Crystal record: Na5Li (P-3m1)

Na5Li was built from Li (Im-3m) by replacing 83.3% of the Li by Na in an ordered pattern.

VASP relaxed the cell in PBEsol, with PBE PAW potentials (Li_sv, Na_pv), a 520 eV cutoff, Gaussian smearing of 0.1 eV. A copy was also relaxed with the machine-learned potential PET-MAD-S 1.6.

Computing times, on virtual CPUs of a shared server
Method | k-points | One run
PBEsol (VASP) | 12×12×9 | 3.8 min on 2 CPUs
LAK (VASP) | 12×12×9 | 18 min on 4 CPUs
PET-MAD-S 1.6 | n/a | under 1 s on 1 CPU
One run is the wall time to compute the 6-atom cell from scratch, at fixed geometry with those k-points, plus any analysis of its bands, orbitals and charges, which differs between methods.

The plasma energy is the unscreened one, from the bands' slopes on the Fermi surface, which was sampled on a fine grid of its own, and not on the k-mesh. It is not the plasmon's energy, which is shifted by transitions between bands. Among metals that have been measured, Drude fits to optical data mostly come within 10% of such values for simple and noble metals. They are up to about 40% lower for transition metals and their compounds, and lower still for strongly correlated ones. The mean over directions is a root mean square. The product ρλ of resistivity and mean free path follows from the Fermi surface alone, which was sampled on a fine grid of its own, and not on the k-mesh. It assumes one mean free path λ for all electrons, and gives neither ρ nor λ by itself. The smaller it is, the less resistivity a thin film's or wire's surfaces add. As a guide to real films it is rough: among metals that have been measured, fits to resistivity against thickness match it for some, and are larger for most, at times tenfold. The mean over directions is a harmonic one.

Method | Formation energy (eV/atom) | Volume per atom (Å³) | Drude plasma energy (mean over directions), in eV | Resistivity times mean free path, ρλ (mean over directions), in 10⁻¹⁶ Ω m²
PBEsol | 0.027 | 33.55 | 5.80 | 14.1
PET-MAD-S 1.6 | 0.020 | 35.28 | n/a | n/a

It has no band gap in PBEsol, and the states at the Fermi level are mainly Na s and Na p.

At 0 K, PET-MAD-S 1.6 finds no imaginary vibration in a supercell of 48 atoms. In PBEsol it is unstable against its elements.

{"space_group": "P-3m1 (No. 164)", "abc_angstrom": [5.744, 5.744, 7.045], "angles": [90, 90, 120], "sites": [["Na", "2d", 0.6667, 0.3333, 0.1727], ["Na", "2d", 0.3333, 0.6667, 0.3417], ["Na", "1a", 0, 0, 0], ["Li", "1b", 0, 0, 0.5]]}